Relaxed structures: NbSiC2

Films of NbSiC2 with (10-10) faces were cut to different thicknesses. Each has the bulk's composition, and bare surfaces. Indices refer to the conventional cell of the ordered crystal (P63mc). The in-plane lattice was held at the bulk's, and all atoms relaxed.

NbSiC2 (P63mc), relaxed in LDA:
{"group": "P6_3mc", "cell": {"a": 3.163, "c": 11.006}, "sites": [["C", "2a", 0, 0, 0.0147], ["C", "2b", "1/3", "2/3", 0.2384], ["Nb", "2b", "1/3", "2/3", 0.4336], ["Si", "2a", 0, 0, 0.1893]]}

The (10-10) surface of NbSiC2 (P63mc), 5.5 Å film, relaxed in LDA:
16
Lattice="3.163 0 0 0 11.0061 0 0 0 17.565" pbc="T T F"
Nb 0 0.942 6.214
C 1.581 10.813 6.775
C 0 2.579 7.303
Si 1.581 9.105 7.344
C 0 8.33 7.828
Si 1.581 3.434 7.892
C 1.581 5.269 7.998
Nb 0 6.281 8.71
Nb 1.581 0.778 8.855
C 0 10.772 9.567
C 1.581 2.827 9.737
Si 0 8.937 9.673
Si 0 3.602 10.221
C 1.581 8.082 10.262
C 0 5.31 10.79
Nb 1.581 6.445 11.351

The (10-10) surface of NbSiC2 (P63mc), 8.2 Å film, relaxed in LDA:
24
Lattice="3.163 0 0 0 11.0061 0 0 0 20.304" pbc="T T F"
Nb 0 0.802 6.307
C 1.581 10.663 6.747
C 0 2.607 7.154
Si 1.581 9.079 7.574
Si 1.581 3.44 7.737
C 1.581 5.277 7.798
C 0 8.342 8.127
Nb 0 6.198 8.584
Nb 1.581 0.886 8.757
C 1.581 2.873 9.594
C 0 10.921 9.789
Si 0 9.043 9.917
Si 0 3.54 10.387
C 0 5.418 10.515
C 1.581 8.376 10.71
Nb 1.581 6.389 11.547
Nb 0 0.695 11.72
C 0 2.839 12.177
C 1.581 10.78 12.506
Si 1.581 8.943 12.567
Si 1.581 3.576 12.73
C 0 8.11 13.15
C 1.581 5.16 13.557
Nb 0 6.305 13.997

The (10-10) surface of NbSiC2 (P63mc), 11.0 Å film, relaxed in LDA:
32
Lattice="3.163 0 0 0 11.0061 0 0 0 23.043" pbc="T T F"
Nb 0 0.725 6.235
C 1.581 10.606 6.752
C 0 2.433 7.269
C 1.581 5.199 7.692
Si 1.581 3.364 7.781
Si 1.581 9.126 7.759
C 0 8.323 8.259
Nb 0 6.164 8.431
Nb 1.581 0.877 8.741
C 1.581 2.903 9.638
C 0 10.901 9.795
Si 0 9.027 10.051
Si 0 3.566 10.403
C 0 5.486 10.411
C 1.581 8.453 10.894
Nb 1.581 6.354 11.412
Nb 0 0.851 11.631
C 0 2.95 12.149
Si 1.581 9.069 12.64
C 1.581 10.989 12.632
Si 1.581 3.524 12.992
C 1.581 5.398 13.248
C 0 8.406 13.405
Nb 0 6.38 14.302
Nb 1.581 0.661 14.612
C 1.581 2.82 14.784
Si 0 3.623 15.284
Si 0 8.867 15.262
C 0 10.702 15.351
C 1.581 7.936 15.774
C 0 5.103 16.291
Nb 1.581 6.228 16.808

The (10-10) surface of NbSiC2 (P63mc), 13.7 Å film, relaxed in LDA:
40
Lattice="3.163 0 0 0 11.0061 0 0 0 25.782" pbc="T T F"
Nb 0 0.65 6.247
C 1.581 10.545 6.797
C 0 2.367 7.258
C 1.581 5.146 7.574
Si 1.581 3.318 7.749
Si 1.581 9.092 7.85
Nb 0 6.116 8.309
C 0 8.295 8.366
Nb 1.581 0.842 8.761
C 1.581 2.884 9.616
C 0 10.9 9.835
Si 0 9.03 10.147
C 0 5.469 10.27
Si 0 3.55 10.373
C 1.581 8.447 11.015
Nb 1.581 6.337 11.252
Nb 0 0.865 11.682
C 0 2.999 12.145
C 1.581 10.981 12.652
Si 1.581 9.052 12.78
Si 1.581 3.549 13.002
C 1.581 5.477 13.13
C 0 8.502 13.637
Nb 0 6.368 14.1
Nb 1.581 0.834 14.53
C 1.581 2.944 14.767
Si 0 9.053 15.409
C 0 10.972 15.512
Si 0 3.527 15.635
C 0 5.397 15.947
C 1.581 8.387 16.166
Nb 1.581 6.345 17.021
C 0 2.792 17.416
Nb 0 0.613 17.473
Si 1.581 3.589 17.932
Si 1.581 8.821 18.033
C 1.581 10.649 18.208
C 0 7.87 18.524
C 1.581 5.042 18.985
Nb 0 6.153 19.535
